RbSmNiTe3 (Cmcm)

The starting structure is that of CsTbZnTe3 (Cmcm), with Tb replaced by Sm, Zn replaced by Ni, and Cs replaced by Rb.

VASP relaxed the atoms and the lattice in PBE, with PBE PAW potentials (Ni_pv, Rb_sv, Te, Sm_3), a 520 eV cutoff, Gaussian smearing of 0.05 eV and 5×5×2 k-points along the computed cell's own vectors. The spins are collinear and spin–orbit coupling is left out, so no moment has an orbital part. An atom's moment is the part within a sphere round it, so the atoms' moments needn't add up to the cell's.

Computing times, on virtual CPUs of a shared Intel Xeon server
Method | k-points | Work | Runs | Total CPU time
PBE (VASP) | 5×5×2 | 1 cell of 12 atoms, relaxed | 12 | 7.1 h
A total includes any relaxation, mostly from another method's geometry, and further runs for band edges, spin states, other properties or references, whose cells and meshes can differ.

The 4f electrons of Sm are frozen in the core, as in Sm³⁺, so no computed moment includes theirs. By Hund's rules the free ion has 0.71 μB, from spin and orbit together, and a crystal's field can lower that. The PBE formation energy is against the pure elements, each relaxed by the same method. It includes the fitted corrections of Wang et al. (2021) that the Materials Project uses: −0.422 eV for each Te. In a test on known compounds, such values lay typically 0.05 eV per atom from measured enthalpies, and over 0.18 in one case of ten. It doesn't show whether the crystal is stable against other compounds.

The crystal is orthorhombic (Cmcm). Its 12-atom cell in POSCAR format:
RbSmNiTe3
1.0
-4.3624 0 0
-2.1812 8.9241 0
0 0 -10.6958
Ni Rb Te Sm
2 2 6 2
Direct
0.9974 0.0052 0.25
0.0026 0.9948 0.75
0.2465 0.5069 0.25
0.7535 0.4931 0.75
0.4166 0.1667 0.75
0.8887 0.2225 0.0967
0.8887 0.2225 0.4033
0.5834 0.8333 0.25
0.1113 0.7775 0.5967
0.1113 0.7775 0.9033
0.5 0 0.5
0.5 0 0

Spin moments in μB, without the 4f electrons of Sm, in the same order of atoms:
PBE: 0.00 0.00 0.00 0.00 0.00 0.00 0.00 0.00 0.00 0.00 0.00 0.00

Net spin moment of the 12-atom cell, without the 4f electrons of Sm: PBE gives 0.00 μB
Formation energy: PBE gives −1.099 eV/atom
Volume: PBE gives 34.70 Å³ per atom

In PBE the state given has no atom with a moment of 0.1 μB or more, and no gap or one of under 0.1 eV. Its spins started with sizes of 3 μB on Ni. The crystal was first relaxed from a start with parallel spins, and two other patterns of signs were then tried at that geometry. Both ended with much the same moments as the first. An order that wasn't tried may lie lower. The relaxation kept the symmetry of the atoms and their starting spins. Any distortions of under 0.02 Å were then averaged out.